Relaxed structures: SrCF

In SrCF, one C atom in 8 was replaced by B, N or Si. All runs used one cell of 24 atoms, in which the atoms and the lattice relaxed.

SrCF (C2/m), relaxed in r2SCAN:
{"group": "C2/m", "cell": {"a": 7.198, "b": 4.096, "c": 7.233, "beta": 95.55}, "sites": [["C", "4i", 0.0475, 0.5, 0.9321], ["F", "4i", 0.1776, 0, 0.6132], ["Sr", "4i", 0.1466, 0, 0.2675]]}

B substituting for C in SrCF (C2/m), 1 in 8, spin-polarized, relaxed in r2SCAN:
24
Lattice="0 -8.1617 0 -7.2727 4.0809 0.0324 0.7225 -4.0809 -7.17" pbc="T T T"
B -3.643 -8.162 -6.875
C 0.362 -10.226 -6.673
C 0.362 -6.097 -6.673
C -3.284 -4.081 -6.685
Sr -2.022 -6.151 -5.293
Sr -2.022 -2.01 -5.293
Sr -5.629 -4.081 -5.249
Sr -5.847 0 -5.103
F -0.819 -8.162 -4.407
F -4.458 -6.185 -4.399
F -0.901 -4.081 -4.363
F -4.458 -1.976 -4.399
F -2.055 -6.123 -2.767
F -5.679 -4.081 -2.797
F -2.055 -2.038 -2.767
F -5.753 0 -2.679
Sr -0.842 -8.162 -1.92
Sr -4.473 -6.121 -1.898
Sr -4.473 -2.041 -1.898
Sr -0.899 -4.081 -1.839
C -3.196 0 -0.466
C -3.163 -4.081 -0.351
C -6.828 -2.065 -0.428
C -6.828 2.065 -0.428

N substituting for C in SrCF (C2/m), 1 in 8, relaxed in r2SCAN:
24
Lattice="0 -8.1568 0 -7.1968 4.0784 0.019 0.7013 -4.0784 -7.1144" pbc="T T T"
C 0.242 -10.164 -6.691
N -3.355 -8.157 -6.663
C 0.242 -6.15 -6.691
C -3.327 -4.078 -6.644
Sr -5.635 0 -5.282
Sr -2.017 -6.093 -5.208
Sr -5.641 -4.078 -5.226
Sr -2.017 -2.063 -5.208
F -0.887 -8.157 -4.356
F -4.438 -6.148 -4.38
F -0.832 -4.078 -4.354
F -4.438 -2.009 -4.38
F -5.646 0 -2.763
F -2.056 -6.094 -2.73
F -5.609 -4.078 -2.733
F -2.056 -2.063 -2.73
Sr -0.866 -8.157 -1.872
Sr -4.482 -6.141 -1.895
Sr -4.482 -2.015 -1.895
Sr -0.849 -4.078 -1.837
C -3.183 0 -0.454
C -6.736 -2.072 -0.411
C -6.736 2.072 -0.411
C -3.142 -4.078 -0.328

N substituting for C in SrCF (C2/m), 1 in 8, relaxed in PBEsol:
24
Lattice="0 -8.0836 0 -7.1207 4.0418 0.0326 0.7074 -4.0418 -7.0714" pbc="T T T"
C 0.239 -10.071 -6.65
C 0.239 -6.096 -6.65
N -3.311 -8.084 -6.612
C -3.289 -4.042 -6.594
Sr -1.991 -6.035 -5.173
Sr -5.577 -4.042 -5.186
Sr -1.991 -2.048 -5.173
Sr -5.571 0 -5.245
F -0.875 -8.084 -4.33
F -4.388 -6.093 -4.347
F -0.816 -4.042 -4.329
F -4.388 -1.99 -4.347
F -2.025 -6.037 -2.707
F -5.537 -4.042 -2.701
F -2.025 -2.047 -2.707
F -5.578 0 -2.732
Sr -0.849 -8.084 -1.856
Sr -4.425 -6.089 -1.872
Sr -4.425 -1.995 -1.872
Sr -0.83 -4.042 -1.818
C -6.655 -2.053 -0.397
C -3.139 0 -0.447
C -6.655 2.053 -0.397
C -3.098 -4.042 -0.323

Si substituting for C in SrCF (C2/m), 1 in 8, relaxed in r2SCAN:
24
Lattice="0 -8.2473 0 -7.2551 4.1236 0.0659 0.7538 -4.1236 -7.397" pbc="T T T"
Si -3.651 -8.247 -6.992
C 0.422 -10.363 -6.848
C 0.422 -6.132 -6.848
C -3.172 -4.124 -6.834
Sr -1.958 -6.165 -5.361
Sr -5.58 -4.124 -5.385
Sr -1.958 -2.083 -5.361
Sr -5.895 0 -5.117
F -0.813 -8.247 -4.583
F -4.447 -6.22 -4.484
F -4.447 -2.027 -4.484
F -0.928 -4.124 -4.419
F -1.974 -6.247 -2.874
F -5.714 -4.124 -2.902
F -1.974 -2.001 -2.874
F -5.724 0 -2.731
Sr -0.811 -8.247 -1.972
Sr -4.428 -6.209 -2.018
Sr -4.428 -2.038 -2.018
Sr -0.871 -4.124 -1.883
C -3.199 -4.124 -0.74
C -3.236 0 -0.482
C -6.825 -2.084 -0.381
C -6.825 2.084 -0.381

Si substituting for C in SrCF (C2/m), 1 in 8, relaxed in PBEsol:
24
Lattice="0 -8.1281 0 -7.1689 4.064 0.1012 0.7816 -4.064 -7.3158" pbc="T T T"
Si -3.757 -8.128 -6.944
C 0.449 -10.203 -6.789
C 0.449 -6.053 -6.789
C -3.119 -4.064 -6.773
Sr -1.931 -6.109 -5.348
Sr -5.478 -4.064 -5.304
Sr -1.931 -2.019 -5.348
Sr -5.854 0 -4.996
F -0.774 -8.128 -4.538
F -4.364 -6.151 -4.423
F -0.953 -4.064 -4.38
F -4.364 -1.977 -4.423
F -5.602 -4.064 -2.852
F -1.921 -6.147 -2.822
F -1.921 -1.981 -2.822
F -5.667 0 -2.627
Sr -0.759 -8.128 -1.952
Sr -4.322 -6.121 -1.972
Sr -4.322 -2.007 -1.972
Sr -0.874 -4.064 -1.81
C -3.174 -4.064 -0.608
C -3.148 0 -0.467
C -6.654 -2.117 -0.308
C -6.654 2.117 -0.308
